Relaxed structures: SnSi8C

A uniaxial stress strained SnSi8C along [11-20]. Positive strain is tensile. Indices refer to the conventional cell of the ordered crystal (R3m). The atoms and the rest of the lattice relaxed, so that the only stress is the imposed one.

SnSi8C (R3m), relaxed in r2SCAN:
{"group": "R3m", "cell": {"a": 3.784, "c": 47.001}, "sites": [["C", "3a", 0, 0, 0.0516], ["Si", "3a", 0, 0, 0.0921], ["Si", "3a", 0, 0, 0.257], ["Si", "3a", 0, 0, 0.3066], ["Si", "3a", 0, 0, 0.4431], ["Si", "3a", 0, 0, 0.4932], ["Si", "3a", 0, 0, 0.6571], ["Si", "3a", 0, 0, 0.7071], ["Si", "3a", 0, 0, 0.8436], ["Sn", "3a", 0, 0, 0.8985]]}

SnSi8C (R3m), relaxed in HSEsol:
{"group": "R3m", "cell": {"a": 3.753, "c": 46.746}, "sites": [["C", "3a", 0, 0, 0.9485], ["Si", "3a", 0, 0, 0.1561], ["Si", "3a", 0, 0, 0.293], ["Si", "3a", 0, 0, 0.3429], ["Si", "3a", 0, 0, 0.5067], ["Si", "3a", 0, 0, 0.5568], ["Si", "3a", 0, 0, 0.6935], ["Si", "3a", 0, 0, 0.7431], ["Si", "3a", 0, 0, 0.9079], ["Sn", "3a", 0, 0, 0.1014]]}

SnSi8C (R3m), relaxed in HSE06:
{"group": "R3m", "cell": {"a": 3.779, "c": 46.923}, "sites": [["C", "3a", 0, 0, 0.0516], ["Si", "3a", 0, 0, 0.0921], ["Si", "3a", 0, 0, 0.2568], ["Si", "3a", 0, 0, 0.3065], ["Si", "3a", 0, 0, 0.4432], ["Si", "3a", 0, 0, 0.4933], ["Si", "3a", 0, 0, 0.6569], ["Si", "3a", 0, 0, 0.7069], ["Si", "3a", 0, 0, 0.8438], ["Sn", "3a", 0, 0, 0.8987]]}

SnSi8C (R3m), -0.8% uniaxial strain along [11-20], relaxed in r2SCAN:
{"group": "Cm", "cell": {"a": 6.573, "b": 3.754, "c": 15.839, "beta": 98.04}, "sites": [["C", "2a", 0.0525, 0, 0.1547], ["Si", "2a", 0.0924, 0, 0.2764], ["Si", "2a", 0.1567, 0.5, 0.9715], ["Si", "2a", 0.2059, 0.5, 0.1212], ["Si", "2a", 0.2564, 0, 0.7712], ["Si", "2a", 0.3072, 0, 0.9199], ["Si", "2a", 0.3432, 0.5, 0.5308], ["Si", "2a", 0.4425, 0, 0.3295], ["Si", "2a", 0.4936, 0, 0.4793], ["Sn", "2a", 0.3996, 0.5, 0.6954]]}

SnSi8C (R3m), -0.8% uniaxial strain along [11-20], relaxed in PBEsol:
{"group": "Cm", "cell": {"a": 6.532, "b": 3.732, "c": 15.839, "beta": 97.99}, "sites": [["C", "2a", 0.4479, 0.5, 0.8459], ["Si", "2a", 0.0065, 0.5, 0.5216], ["Si", "2a", 0.0579, 0.5, 0.671], ["Si", "2a", 0.1568, 0, 0.4695], ["Si", "2a", 0.1924, 0.5, 0.0794], ["Si", "2a", 0.2433, 0.5, 0.2279], ["Si", "2a", 0.2935, 0, 0.8776], ["Si", "2a", 0.3426, 0, 0.0272], ["Si", "2a", 0.408, 0.5, 0.7243], ["Sn", "2a", 0.1011, 0, 0.3056]]}

SnSi8C (R3m), -0.8% uniaxial strain along [11-20], relaxed in HSEsol:
{"group": "Cm", "cell": {"a": 6.525, "b": 3.723, "c": 15.752, "beta": 98.06}, "sites": [["C", "2a", 0.4479, 0.5, 0.8455], ["Si", "2a", 0.0061, 0.5, 0.5204], ["Si", "2a", 0.0576, 0.5, 0.6703], ["Si", "2a", 0.1565, 0, 0.4684], ["Si", "2a", 0.1927, 0.5, 0.0804], ["Si", "2a", 0.2441, 0.5, 0.2292], ["Si", "2a", 0.294, 0, 0.8788], ["Si", "2a", 0.3432, 0, 0.0285], ["Si", "2a", 0.4077, 0.5, 0.7238], ["Sn", "2a", 0.1003, 0, 0.3045]]}

SnSi8C (R3m), -0.8% uniaxial strain along [11-20], relaxed in HSE06:
{"group": "Cm", "cell": {"a": 6.567, "b": 3.748, "c": 15.813, "beta": 98.07}, "sites": [["C", "2a", 0.0525, 0, 0.1547], ["Si", "2a", 0.0924, 0, 0.2763], ["Si", "2a", 0.1565, 0.5, 0.9711], ["Si", "2a", 0.2057, 0.5, 0.1209], ["Si", "2a", 0.2558, 0, 0.7706], ["Si", "2a", 0.3071, 0, 0.9195], ["Si", "2a", 0.3436, 0.5, 0.5315], ["Si", "2a", 0.4426, 0, 0.3297], ["Si", "2a", 0.4941, 0, 0.4798], ["Sn", "2a", 0.3998, 0.5, 0.6959]]}

SnSi8C (R3m), -1.6% uniaxial strain along [11-20], relaxed in r2SCAN:
{"group": "Cm", "cell": {"a": 6.591, "b": 3.723, "c": 15.859, "beta": 98.13}, "sites": [["C", "2a", 0.0538, 0, 0.1548], ["Si", "2a", 0.0929, 0, 0.2763], ["Si", "2a", 0.1562, 0.5, 0.9716], ["Si", "2a", 0.2043, 0.5, 0.1212], ["Si", "2a", 0.2553, 0, 0.7713], ["Si", "2a", 0.3075, 0, 0.9198], ["Si", "2a", 0.3433, 0.5, 0.5309], ["Si", "2a", 0.442, 0, 0.3296], ["Si", "2a", 0.4947, 0, 0.4792], ["Sn", "2a", 0.4, 0.5, 0.6952]]}

SnSi8C (R3m), -1.6% uniaxial strain along [11-20], relaxed in PBEsol:
{"group": "Cm", "cell": {"a": 6.55, "b": 3.702, "c": 15.864, "beta": 98.08}, "sites": [["C", "2a", 0.4471, 0.5, 0.8459], ["Si", "2a", 0.006, 0.5, 0.5217], ["Si", "2a", 0.0588, 0.5, 0.6709], ["Si", "2a", 0.1572, 0, 0.4694], ["Si", "2a", 0.1915, 0.5, 0.0795], ["Si", "2a", 0.244, 0.5, 0.2277], ["Si", "2a", 0.2946, 0, 0.8777], ["Si", "2a", 0.3427, 0, 0.0271], ["Si", "2a", 0.4079, 0.5, 0.7244], ["Sn", "2a", 0.1002, 0, 0.3058]]}

SnSi8C (R3m), -1.6% uniaxial strain along [11-20], relaxed in HSEsol:
{"group": "Cm", "cell": {"a": 6.541, "b": 3.693, "c": 15.775, "beta": 98.16}, "sites": [["C", "2a", 0.4472, 0.5, 0.8455], ["Si", "2a", 0.0053, 0.5, 0.5206], ["Si", "2a", 0.0583, 0.5, 0.6702], ["Si", "2a", 0.1566, 0, 0.4684], ["Si", "2a", 0.1921, 0.5, 0.0805], ["Si", "2a", 0.2448, 0.5, 0.2291], ["Si", "2a", 0.2952, 0, 0.8788], ["Si", "2a", 0.3434, 0, 0.0283], ["Si", "2a", 0.4075, 0.5, 0.7239], ["Sn", "2a", 0.0996, 0, 0.3047]]}

SnSi8C (R3m), -1.6% uniaxial strain along [11-20], relaxed in HSE06:
{"group": "Cm", "cell": {"a": 6.583, "b": 3.718, "c": 15.834, "beta": 98.17}, "sites": [["C", "2a", 0.4466, 0.5, 0.8453], ["Si", "2a", 0.0051, 0.5, 0.5204], ["Si", "2a", 0.058, 0.5, 0.6703], ["Si", "2a", 0.1564, 0, 0.4685], ["Si", "2a", 0.1925, 0.5, 0.0805], ["Si", "2a", 0.245, 0.5, 0.2292], ["Si", "2a", 0.2957, 0, 0.8791], ["Si", "2a", 0.3438, 0, 0.0287], ["Si", "2a", 0.4073, 0.5, 0.7238], ["Sn", "2a", 0.0996, 0, 0.3043]]}

SnSi8C (R3m), -2.4% uniaxial strain along [11-20], relaxed in r2SCAN:
{"group": "Cm", "cell": {"a": 6.61, "b": 3.693, "c": 15.878, "beta": 98.22}, "sites": [["C", "2a", 0.4449, 0.5, 0.8452], ["Si", "2a", 0.0045, 0.5, 0.5209], ["Si", "2a", 0.0584, 0.5, 0.6704], ["Si", "2a", 0.1568, 0, 0.469], ["Si", "2a", 0.1922, 0.5, 0.0802], ["Si", "2a", 0.2453, 0.5, 0.2285], ["Si", "2a", 0.2975, 0, 0.8788], ["Si", "2a", 0.3444, 0, 0.0282], ["Si", "2a", 0.4067, 0.5, 0.7238], ["Sn", "2a", 0.0992, 0, 0.3049]]}

SnSi8C (R3m), -2.4% uniaxial strain along [11-20], relaxed in PBEsol:
{"group": "Cm", "cell": {"a": 6.568, "b": 3.671, "c": 15.888, "beta": 98.13}, "sites": [["C", "2a", 0.0539, 0, 0.1542], ["Si", "2a", 0.0921, 0, 0.2755], ["Si", "2a", 0.1573, 0.5, 0.9732], ["Si", "2a", 0.2043, 0.5, 0.1223], ["Si", "2a", 0.2553, 0, 0.7725], ["Si", "2a", 0.3096, 0, 0.9205], ["Si", "2a", 0.3421, 0.5, 0.5306], ["Si", "2a", 0.4401, 0, 0.3292], ["Si", "2a", 0.4945, 0, 0.4781], ["Sn", "2a", 0.4009, 0.5, 0.694]]}

SnSi8C (R3m), -2.4% uniaxial strain along [11-20], relaxed in HSEsol:
{"group": "Cm", "cell": {"a": 6.556, "b": 3.663, "c": 15.796, "beta": 98.25}, "sites": [["C", "2a", 0.0536, 0, 0.1545], ["Si", "2a", 0.0928, 0, 0.276], ["Si", "2a", 0.1563, 0.5, 0.9719], ["Si", "2a", 0.2034, 0.5, 0.1212], ["Si", "2a", 0.2547, 0, 0.7711], ["Si", "2a", 0.3084, 0, 0.9195], ["Si", "2a", 0.3433, 0.5, 0.5317], ["Si", "2a", 0.4411, 0, 0.3298], ["Si", "2a", 0.4954, 0, 0.4792], ["Sn", "2a", 0.401, 0.5, 0.6951]]}

SnSi8C (R3m), -2.4% uniaxial strain along [11-20], relaxed in HSE06:
{"group": "Cm", "cell": {"a": 6.599, "b": 3.688, "c": 15.854, "beta": 98.26}, "sites": [["C", "2a", 0.4456, 0.5, 0.8453], ["Si", "2a", 0.0044, 0.5, 0.5206], ["Si", "2a", 0.0585, 0.5, 0.6702], ["Si", "2a", 0.1565, 0, 0.4685], ["Si", "2a", 0.1921, 0.5, 0.0806], ["Si", "2a", 0.2455, 0.5, 0.229], ["Si", "2a", 0.2972, 0, 0.879], ["Si", "2a", 0.3443, 0, 0.0285], ["Si", "2a", 0.4069, 0.5, 0.7238], ["Sn", "2a", 0.099, 0, 0.3045]]}

SnSi8C (R3m), -2.4% uniaxial strain along [11-20], other dimensions held, relaxed in r2SCAN:
{"group": "Cm", "cell": {"a": 6.554, "b": 3.693, "c": 15.82, "beta": 97.94}, "sites": [["C", "2a", 0.4461, 0.5, 0.8454], ["Si", "2a", 0.0058, 0.5, 0.5211], ["Si", "2a", 0.0589, 0.5, 0.6704], ["Si", "2a", 0.1576, 0, 0.4691], ["Si", "2a", 0.1914, 0.5, 0.0801], ["Si", "2a", 0.2445, 0.5, 0.2283], ["Si", "2a", 0.2956, 0, 0.8787], ["Si", "2a", 0.3432, 0, 0.0279], ["Si", "2a", 0.4075, 0.5, 0.7239], ["Sn", "2a", 0.0993, 0, 0.3053]]}

SnSi8C (R3m), -2.4% uniaxial strain along [11-20], other dimensions held, relaxed in PBEsol:
{"group": "Cm", "cell": {"a": 6.516, "b": 3.671, "c": 15.814, "beta": 97.89}, "sites": [["C", "2a", 0.053, 0, 0.1539], ["Si", "2a", 0.0916, 0, 0.2754], ["Si", "2a", 0.1582, 0.5, 0.9733], ["Si", "2a", 0.2056, 0.5, 0.1223], ["Si", "2a", 0.2559, 0, 0.7726], ["Si", "2a", 0.3099, 0, 0.9205], ["Si", "2a", 0.3417, 0.5, 0.5307], ["Si", "2a", 0.4401, 0, 0.3293], ["Si", "2a", 0.4935, 0, 0.4781], ["Sn", "2a", 0.4006, 0.5, 0.6938]]}

SnSi8C (R3m), -2.4% uniaxial strain along [11-20], other dimensions held, relaxed in HSEsol:
{"group": "Cm", "cell": {"a": 6.501, "b": 3.663, "c": 15.733, "beta": 97.92}, "sites": [["C", "2a", 0.0529, 0, 0.1542], ["Si", "2a", 0.092, 0, 0.2759], ["Si", "2a", 0.1574, 0.5, 0.9722], ["Si", "2a", 0.2051, 0.5, 0.1214], ["Si", "2a", 0.2554, 0, 0.7715], ["Si", "2a", 0.3092, 0, 0.9196], ["Si", "2a", 0.3424, 0.5, 0.5316], ["Si", "2a", 0.4407, 0, 0.3298], ["Si", "2a", 0.4941, 0, 0.479], ["Sn", "2a", 0.401, 0.5, 0.6947]]}

SnSi8C (R3m), -2.4% uniaxial strain along [11-20], other dimensions held, relaxed in HSE06:
{"group": "Cm", "cell": {"a": 6.545, "b": 3.688, "c": 15.793, "beta": 97.94}, "sites": [["C", "2a", 0.4467, 0.5, 0.8455], ["Si", "2a", 0.0056, 0.5, 0.5207], ["Si", "2a", 0.059, 0.5, 0.6702], ["Si", "2a", 0.1573, 0, 0.4685], ["Si", "2a", 0.1914, 0.5, 0.0804], ["Si", "2a", 0.2447, 0.5, 0.2287], ["Si", "2a", 0.2955, 0, 0.8789], ["Si", "2a", 0.3432, 0, 0.0282], ["Si", "2a", 0.4077, 0.5, 0.7239], ["Sn", "2a", 0.0989, 0, 0.3048]]}
